Relaxed structures: LaPd6Bi

One point defect at a time was put into LaPd6Bi: Pd vacancy (next to 4 La and 8 Pd); La vacancy; Pd interstitial. The perfect cell has 32 atoms. Its lattice was held, and the atoms relaxed.

A neutral Pd vacancy (next to 4 La and 8 Pd) in LaPd6Bi (P4/mmm), 32-atom cell, relaxed in r2SCAN:
{"group": "I4/mmm", "cell": {"a": 8.344, "c": 16.454}, "sites": [["Bi", "8f", 0.25, 0.25, 0.25], ["La", "8h", 0.2427, 0.2427, 0], ["Pd", "2b", 0, 0, 0.5], ["Pd", "4c", 0, 0.5, 0], ["Pd", "4d", 0, 0.5, 0.25], ["Pd", "4e", 0, 0, 0.2508], ["Pd", "16n", 0, 0.2493, 0.3734], ["Pd", "16n", 0, 0.2514, 0.1305]]}

A neutral Pd vacancy (next to 4 La and 8 Pd) in LaPd6Bi (P4/mmm), 32-atom cell, relaxed in PBEsol:
{"group": "I4/mmm", "cell": {"a": 8.25, "c": 16.314}, "sites": [["Bi", "8f", 0.25, 0.25, 0.25], ["La", "8h", 0.2421, 0.2421, 0.5], ["Pd", "2a", 0, 0, 0], ["Pd", "4c", 0, 0.5, 0], ["Pd", "4d", 0, 0.5, 0.25], ["Pd", "4e", 0, 0, 0.2488], ["Pd", "16n", 0, 0.2494, 0.1261], ["Pd", "16n", 0, 0.2511, 0.3698]]}

A neutral La vacancy in LaPd6Bi (P4/mmm), 32-atom cell, relaxed in r2SCAN:
{"group": "I4/mmm", "cell": {"a": 8.344, "c": 16.454}, "sites": [["Bi", "4d", 0, 0.5, 0.25], ["Bi", "4e", 0, 0, 0.246], ["La", "2b", 0, 0, 0.5], ["La", "4c", 0, 0.5, 0], ["Pd", "8f", 0.25, 0.25, 0.25], ["Pd", "8h", 0.2397, 0.2397, 0], ["Pd", "16n", 0, 0.2444, 0.1257], ["Pd", "16n", 0, 0.249, 0.3703]]}

A neutral La vacancy in LaPd6Bi (P4/mmm), 32-atom cell, relaxed in PBEsol:
{"group": "I4/mmm", "cell": {"a": 8.25, "c": 16.314}, "sites": [["Bi", "4d", 0, 0.5, 0.25], ["Bi", "4e", 0, 0, 0.2466], ["La", "2b", 0, 0, 0.5], ["La", "4c", 0, 0.5, 0], ["Pd", "8f", 0.25, 0.25, 0.25], ["Pd", "8h", 0.2403, 0.2403, 0], ["Pd", "16n", 0, 0.244, 0.1253], ["Pd", "16n", 0, 0.2495, 0.3709]]}

A neutral Pd interstitial in LaPd6Bi (P4/mmm), 32-atom cell, relaxed in r2SCAN:
{"group": "I4mm", "cell": {"a": 8.344, "c": 16.454}, "sites": [["Bi", "8c", 0.2448, 0.2448, 0.508], ["La", "8c", 0.2443, 0.2443, 0.754], ["Pd", "2a", 0, 0, 0.2565], ["Pd", "2a", 0, 0, 0.496], ["Pd", "2a", 0, 0, 0.6571], ["Pd", "2a", 0, 0, 0.81], ["Pd", "2a", 0, 0, 0.9956], ["Pd", "4b", 0, 0.5, 0.2645], ["Pd", "4b", 0, 0.5, 0.4995], ["Pd", "8d", 0, 0.2328, 0.1259], ["Pd", "8d", 0, 0.2458, 0.3805], ["Pd", "8d", 0, 0.2695, 0.8907], ["Pd", "8d", 0, 0.3083, 0.6269]]}

A neutral Pd interstitial in LaPd6Bi (P4/mmm), 32-atom cell, relaxed in PBEsol:
{"group": "I4mm", "cell": {"a": 8.25, "c": 16.314}, "sites": [["Bi", "8c", 0.245, 0.245, 0.5079], ["La", "8c", 0.2442, 0.2442, 0.754], ["Pd", "2a", 0, 0, 0.2569], ["Pd", "2a", 0, 0, 0.4956], ["Pd", "2a", 0, 0, 0.6566], ["Pd", "2a", 0, 0, 0.8086], ["Pd", "2a", 0, 0, 0.9962], ["Pd", "4b", 0, 0.5, 0.2643], ["Pd", "4b", 0, 0.5, 0.4995], ["Pd", "8d", 0, 0.2333, 0.1269], ["Pd", "8d", 0, 0.2463, 0.3802], ["Pd", "8d", 0, 0.2685, 0.8902], ["Pd", "8d", 0, 0.3076, 0.6272]]}
